Relaxed structures: Ca3SiO

In Ca3SiO, a fraction x of the Si atoms was replaced by C. Every composition used one cell of 10 atoms with 2 of these sites, and the atoms and the lattice relaxed.

Ca3CO (Pm-3m), relaxed in PBE (Quantum ESPRESSO):
{"group": "Pm-3m", "cell": {"a": 4.528}, "sites": [["C", "1a", 0, 0, 0], ["Ca", "3c", 0, 0.5, 0.5], ["O", "1b", 0.5, 0.5, 0.5]]}
